Relaxed structures: SiGe

One point defect at a time was put into SiGe: Si vacancy (next to 2 Ge and 2 Si); Ge vacancy (next to 4 Si). The perfect cell has 32 atoms. Its lattice was held, and the atoms relaxed.

SiGe (R3), relaxed in r2SCAN:
{"group": "R3", "cell": {"a": 9.608, "c": 5.882}, "sites": [["Ge", "3a", 0, 0, 0.2091], ["Ge", "9b", 0.1043, 0.4024, 0.398], ["Si", "3a", 0, 0, 0.8068], ["Si", "9b", 0.0299, 0.7619, 0.2634]]}

SiGe (R3), relaxed in PBEsol:
{"group": "R3", "cell": {"a": 9.549, "c": 5.85}, "sites": [["Ge", "3a", 0, 0, 0.215], ["Ge", "9b", 0.104, 0.403, 0.3982], ["Si", "3a", 0, 0, 0.8066], ["Si", "9b", 0.0264, 0.7599, 0.2613]]}

A neutral Si vacancy (next to 2 Ge and 2 Si) in SiGe (R3), 32-atom cell, relaxed in r2SCAN:
31
Lattice="-4.8042 8.3211 0 4.8042 8.3211 0 4.8042 -2.7737 -7.8427" pbc="T T T"
Si 5.957 6.004 -7.47
Si 2.436 8.629 -7.454
Si 6.245 10.282 -7.448
Ge 4.883 8.257 -7.119
Si -0.14 5.508 -6.597
Ge 3.909 -0.542 -6.275
Ge 2.316 5.228 -6.258
Ge 7.198 4.34 -5.858
Si 2.434 2.972 -5.502
Si 1.088 8.827 -5.476
Ge 4.935 2.755 -5.246
Si 4.801 8.328 -4.74
Ge 3.745 10.557 -4.431
Ge 2.389 -0.371 -4.319
Ge 3.439 6.356 -4.34
Si 0.959 3.258 -3.587
Si 1.515 7.475 -3.552
Si 2.5 13.997 -3.565
Ge 0.098 5.524 -3.166
Si 0.042 11.1 -2.843
Ge -1.404 9.164 -2.36
Ge 2.4 10.802 -2.353
Ge 3.856 4.965 -2.322
Si 1.445 1.968 -1.562
Si 2.432 8.534 -1.627
Si 1.061 14.347 -1.603
Ge 4.829 8.26 -1.154
Si 0.014 5.518 -0.788
Ge -1.428 3.629 -0.392
Ge 2.388 5.402 -0.271
Ge -0.881 7.731 -0.349

A neutral Si vacancy (next to 2 Ge and 2 Si) in SiGe (R3), 32-atom cell, relaxed in PBEsol:
31
Lattice="-4.7747 8.27 0 4.7747 8.27 0 4.7747 -2.7567 -7.7998" pbc="T T T"
Si 5.926 5.972 -7.404
Si 2.425 8.584 -7.421
Si 6.204 10.22 -7.404
Ge 4.856 8.2 -7.109
Si -0.158 5.428 -6.522
Ge 3.901 -0.554 -6.238
Ge 2.286 5.199 -6.223
Ge 7.112 4.327 -5.8
Si 2.429 2.925 -5.461
Si 1.116 8.802 -5.433
Ge 4.914 2.77 -5.249
Si 4.765 8.29 -4.711
Ge 3.686 10.5 -4.485
Ge 2.371 -0.36 -4.3
Ge 3.429 6.312 -4.32
Si 0.949 3.225 -3.575
Si 1.49 7.439 -3.525
Si 2.466 13.882 -3.541
Ge 0.092 5.485 -3.175
Si 0.045 11.032 -2.822
Ge 2.403 10.74 -2.363
Ge 3.814 4.928 -2.301
Ge -1.391 9.107 -2.348
Si 2.414 8.458 -1.6
Si 1.074 14.264 -1.59
Si 1.411 1.971 -1.543
Ge 4.805 8.203 -1.144
Si 0.038 5.479 -0.772
Ge -1.394 3.59 -0.398
Ge -0.893 7.673 -0.35
Ge 2.412 5.43 -0.24

A neutral Ge vacancy (next to 4 Si) in SiGe (R3), 32-atom cell, relaxed in r2SCAN:
{"group": "R3", "cell": {"a": 9.608, "c": 23.528}, "sites": [["Ge", "3a", 0, 0, 0.4495], ["Ge", "3a", 0, 0, 0.699], ["Ge", "3a", 0, 0, 0.9517], ["Ge", "9b", 0.025, 0.2441, 0.3122], ["Ge", "9b", 0.0333, 0.2665, 0.066], ["Ge", "9b", 0.0378, 0.2627, 0.569], ["Ge", "9b", 0.0385, 0.2684, 0.8198], ["Si", "3a", 0, 0, 0.0522], ["Si", "3a", 0, 0, 0.2354], ["Si", "3a", 0, 0, 0.5497], ["Si", "3a", 0, 0, 0.8007], ["Si", "9b", 0.0952, 0.7074, 0.3527], ["Si", "9b", 0.0952, 0.6938, 0.6046], ["Si", "9b", 0.0973, 0.7029, 0.1056], ["Si", "9b", 0.1049, 0.6934, 0.8583]]}

A neutral Ge vacancy (next to 4 Si) in SiGe (R3), 32-atom cell, relaxed in PBEsol:
{"group": "R3", "cell": {"a": 9.549, "c": 23.399}, "sites": [["Ge", "3a", 0, 0, 0.0502], ["Ge", "3a", 0, 0, 0.302], ["Ge", "3a", 0, 0, 0.5511], ["Ge", "9b", 0.0981, 0.3998, 0.6018], ["Ge", "9b", 0.1024, 0.398, 0.8469], ["Ge", "9b", 0.1055, 0.4046, 0.0966], ["Ge", "9b", 0.121, 0.4335, 0.3548], ["Si", "3a", 0, 0, 0.1988], ["Si", "3a", 0, 0, 0.4495], ["Si", "3a", 0, 0, 0.7645], ["Si", "3a", 0, 0, 0.9483], ["Si", "9b", 0.023, 0.7716, 0.8081], ["Si", "9b", 0.0249, 0.7599, 0.0619], ["Si", "9b", 0.0352, 0.7628, 0.5603], ["Si", "9b", 0.0407, 0.7617, 0.3134]]}
